Relaxed structures: IrNiSi

In IrNiSi, every Ni atom was replaced by Co or Pd. Each began in the structure of IrNiSi, and the atoms and the lattice relaxed within its symmetry.

IrNiSi (P4/nmm), relaxed in LDA (VASP):
{"group": "P4/nmm", "origin": 2, "cell": {"a": 3.485, "c": 5.936}, "sites": [["Ir", "2c", 0.25, 0.25, 0.6469], ["Ni", "2a", 0.25, 0.75, 0], ["Si", "2c", 0.25, 0.25, 0.2528]]}

IrNiSi (P4/nmm), relaxed in r2SCAN-L (VASP):
{"group": "P4/nmm", "origin": 2, "cell": {"a": 3.532, "c": 5.997}, "sites": [["Ir", "2c", 0.25, 0.25, 0.646], ["Ni", "2a", 0.25, 0.75, 0], ["Si", "2c", 0.25, 0.25, 0.2538]]}

IrCoSi (P4/nmm), relaxed in r2SCAN (VASP):
{"group": "P4/nmm", "origin": 2, "cell": {"a": 3.539, "c": 5.845}, "sites": [["Co", "2a", 0.25, 0.75, 0], ["Ir", "2c", 0.25, 0.25, 0.6508], ["Si", "2c", 0.25, 0.25, 0.2493]]}

IrCoSi (P4/nmm), relaxed in PBEsol (GPAW):
{"group": "P4/nmm", "origin": 2, "cell": {"a": 3.535, "c": 5.839}, "sites": [["Co", "2a", 0.25, 0.75, 0], ["Ir", "2c", 0.25, 0.25, 0.652], ["Si", "2c", 0.25, 0.25, 0.2506]]}

IrCoSi (P4/nmm), relaxed in LDA (VASP):
{"group": "P4/nmm", "origin": 2, "cell": {"a": 3.516, "c": 5.794}, "sites": [["Co", "2a", 0.25, 0.75, 0], ["Ir", "2c", 0.25, 0.25, 0.6523], ["Si", "2c", 0.25, 0.25, 0.2487]]}

IrCoSi (P4/nmm), relaxed in r2SCAN-L (VASP):
{"group": "P4/nmm", "origin": 2, "cell": {"a": 3.558, "c": 5.861}, "sites": [["Co", "2a", 0.25, 0.75, 0], ["Ir", "2c", 0.25, 0.25, 0.6506], ["Si", "2c", 0.25, 0.25, 0.2491]]}

IrPdSi (P4/nmm), unstable to distortion according to a learned potential, relaxed in PBEsol (GPAW):
{"group": "P4/nmm", "origin": 2, "cell": {"a": 3.671, "c": 6.225}, "sites": [["Ir", "2c", 0.25, 0.25, 0.6338], ["Pd", "2a", 0.25, 0.75, 0], ["Si", "2c", 0.25, 0.25, 0.2673]]}

IrPdSi (P4/nmm), unstable to distortion according to a learned potential, relaxed in LDA (VASP):
{"group": "P4/nmm", "origin": 2, "cell": {"a": 3.653, "c": 6.188}, "sites": [["Ir", "2c", 0.25, 0.25, 0.6342], ["Pd", "2a", 0.25, 0.75, 0], ["Si", "2c", 0.25, 0.25, 0.2665]]}

IrPdSi (P4/nmm), unstable to distortion according to a learned potential, relaxed in r2SCAN-L (VASP):
{"group": "P4/nmm", "origin": 2, "cell": {"a": 3.712, "c": 6.261}, "sites": [["Ir", "2c", 0.25, 0.25, 0.6331], ["Pd", "2a", 0.25, 0.75, 0], ["Si", "2c", 0.25, 0.25, 0.268]]}

IrPdSi (P4/nmm), held on the lattice of IrNiSi, relaxed in r2SCAN (VASP):
{"group": "P4/nmm", "origin": 2, "cell": {"a": 3.512, "c": 5.98}, "sites": [["Ir", "2c", 0.25, 0.25, 0.6356], ["Pd", "2a", 0.25, 0.75, 0], ["Si", "2c", 0.25, 0.25, 0.2677]]}

IrPdSi (P4/nmm), held on the lattice of IrNiSi, relaxed in PBEsol (GPAW):
{"group": "P4/nmm", "origin": 2, "cell": {"a": 3.502, "c": 5.979}, "sites": [["Ir", "2c", 0.25, 0.25, 0.6362], ["Pd", "2a", 0.25, 0.75, 0], ["Si", "2c", 0.25, 0.25, 0.2677]]}

IrPdSi (P4/nmm), held on the lattice of IrNiSi, relaxed in LDA (VASP):
{"group": "P4/nmm", "origin": 2, "cell": {"a": 3.485, "c": 5.936}, "sites": [["Ir", "2c", 0.25, 0.25, 0.6365], ["Pd", "2a", 0.25, 0.75, 0], ["Si", "2c", 0.25, 0.25, 0.267]]}

IrPdSi (P4/nmm), held on the lattice of IrNiSi, relaxed in r2SCAN-L (VASP):
{"group": "P4/nmm", "origin": 2, "cell": {"a": 3.532, "c": 5.997}, "sites": [["Ir", "2c", 0.25, 0.25, 0.636], ["Pd", "2a", 0.25, 0.75, 0], ["Si", "2c", 0.25, 0.25, 0.268]]}
